Relaxed structures: V3Mo2Ru

In V3Mo2Ru, every V atom was replaced by Nb or W. Each began in the structure of V3Mo2Ru, and the atoms and the lattice relaxed within its symmetry.

V3Mo2Ru (P4/mmm), relaxed in optB88-vdW (VASP):
{"group": "P4/mmm", "cell": {"a": 3.042, "c": 9.162}, "sites": [["Mo", "2h", 0.5, 0.5, 0.1687], ["Ru", "1d", 0.5, 0.5, 0.5], ["V", "1a", 0, 0, 0], ["V", "2g", 0, 0, 0.3338]]}

V3Mo2Ru (P4/mmm), relaxed in MS0 (VASP):
{"group": "P4/mmm", "cell": {"a": 3.033, "c": 9.121}, "sites": [["Mo", "2h", 0.5, 0.5, 0.1689], ["Ru", "1d", 0.5, 0.5, 0.5], ["V", "1a", 0, 0, 0], ["V", "2g", 0, 0, 0.3347]]}

V3Mo2Ru (P4/mmm), relaxed in TPSS (VASP):
{"group": "P4/mmm", "cell": {"a": 3.031, "c": 9.133}, "sites": [["Mo", "2h", 0.5, 0.5, 0.1688], ["Ru", "1d", 0.5, 0.5, 0.5], ["V", "1a", 0, 0, 0], ["V", "2g", 0, 0, 0.3345]]}

Nb3Mo2Ru (P4/mmm), relaxed in PBEsol (our DFT code):
{"group": "P4/mmm", "cell": {"a": 3.175, "c": 9.542}, "sites": [["Mo", "2h", 0.5, 0.5, 0.1692], ["Nb", "1a", 0, 0, 0], ["Nb", "2g", 0, 0, 0.3327], ["Ru", "1d", 0.5, 0.5, 0.5]]}

Nb3Mo2Ru (P4/mmm), relaxed in optB88-vdW (VASP):
{"group": "P4/mmm", "cell": {"a": 3.207, "c": 9.636}, "sites": [["Mo", "2h", 0.5, 0.5, 0.1694], ["Nb", "1a", 0, 0, 0], ["Nb", "2g", 0, 0, 0.3323], ["Ru", "1d", 0.5, 0.5, 0.5]]}

Nb3Mo2Ru (P4/mmm), relaxed in MS0 (VASP):
{"group": "P4/mmm", "cell": {"a": 3.188, "c": 9.605}, "sites": [["Mo", "2h", 0.5, 0.5, 0.1696], ["Nb", "1a", 0, 0, 0], ["Nb", "2g", 0, 0, 0.3324], ["Ru", "1d", 0.5, 0.5, 0.5]]}

Nb3Mo2Ru (P4/mmm), relaxed in TPSS (VASP):
{"group": "P4/mmm", "cell": {"a": 3.205, "c": 9.638}, "sites": [["Mo", "2h", 0.5, 0.5, 0.1692], ["Nb", "1a", 0, 0, 0], ["Nb", "2g", 0, 0, 0.3332], ["Ru", "1d", 0.5, 0.5, 0.5]]}

W3Mo2Ru (P4/mmm), unstable to distortion according to a learned potential, relaxed in PBEsol (our DFT code):
{"group": "P4/mmm", "cell": {"a": 3.128, "c": 9.349}, "sites": [["Mo", "2h", 0.5, 0.5, 0.1688], ["Ru", "1d", 0.5, 0.5, 0.5], ["W", "1a", 0, 0, 0], ["W", "2g", 0, 0, 0.3303]]}

W3Mo2Ru (P4/mmm), unstable to distortion according to a learned potential, relaxed in optB88-vdW (VASP):
{"group": "P4/mmm", "cell": {"a": 3.161, "c": 9.445}, "sites": [["Mo", "2h", 0.5, 0.5, 0.1689], ["Ru", "1d", 0.5, 0.5, 0.5], ["W", "1a", 0, 0, 0], ["W", "2g", 0, 0, 0.3301]]}

W3Mo2Ru (P4/mmm), unstable to distortion according to a learned potential, relaxed in MS0 (VASP):
{"group": "P4/mmm", "cell": {"a": 3.13, "c": 9.388}, "sites": [["Mo", "2h", 0.5, 0.5, 0.1687], ["Ru", "1d", 0.5, 0.5, 0.5], ["W", "1a", 0, 0, 0], ["W", "2g", 0, 0, 0.3296]]}

W3Mo2Ru (P4/mmm), unstable to distortion according to a learned potential, relaxed in TPSS (VASP):
{"group": "P4/mmm", "cell": {"a": 3.138, "c": 9.386}, "sites": [["Mo", "2h", 0.5, 0.5, 0.1689], ["Ru", "1d", 0.5, 0.5, 0.5], ["W", "1a", 0, 0, 0], ["W", "2g", 0, 0, 0.3305]]}

Nb3Mo2Ru (P4/mmm), held on the lattice of V3Mo2Ru, relaxed in r2SCAN (our DFT code):
{"group": "P4/mmm", "cell": {"a": 3.031, "c": 9.138}, "sites": [["Mo", "2h", 0.5, 0.5, 0.1689], ["Nb", "1a", 0, 0, 0], ["Nb", "2g", 0, 0, 0.3321], ["Ru", "1d", 0.5, 0.5, 0.5]]}

Nb3Mo2Ru (P4/mmm), held on the lattice of V3Mo2Ru, relaxed in PBEsol (our DFT code):
{"group": "P4/mmm", "cell": {"a": 3.012, "c": 9.075}, "sites": [["Mo", "2h", 0.5, 0.5, 0.1687], ["Nb", "1a", 0, 0, 0], ["Nb", "2g", 0, 0, 0.3322], ["Ru", "1d", 0.5, 0.5, 0.5]]}

Nb3Mo2Ru (P4/mmm), held on the lattice of V3Mo2Ru, relaxed in optB88-vdW (VASP):
{"group": "P4/mmm", "cell": {"a": 3.042, "c": 9.162}, "sites": [["Mo", "2h", 0.5, 0.5, 0.1689], ["Nb", "1a", 0, 0, 0], ["Nb", "2g", 0, 0, 0.3322], ["Ru", "1d", 0.5, 0.5, 0.5]]}

Nb3Mo2Ru (P4/mmm), held on the lattice of V3Mo2Ru, relaxed in MS0 (VASP):
{"group": "P4/mmm", "cell": {"a": 3.033, "c": 9.122}, "sites": [["Mo", "2h", 0.5, 0.5, 0.1689], ["Nb", "1a", 0, 0, 0], ["Nb", "2g", 0, 0, 0.3321], ["Ru", "1d", 0.5, 0.5, 0.5]]}

Nb3Mo2Ru (P4/mmm), held on the lattice of V3Mo2Ru, relaxed in TPSS (VASP):
{"group": "P4/mmm", "cell": {"a": 3.031, "c": 9.133}, "sites": [["Mo", "2h", 0.5, 0.5, 0.1687], ["Nb", "1a", 0, 0, 0], ["Nb", "2g", 0, 0, 0.3329], ["Ru", "1d", 0.5, 0.5, 0.5]]}
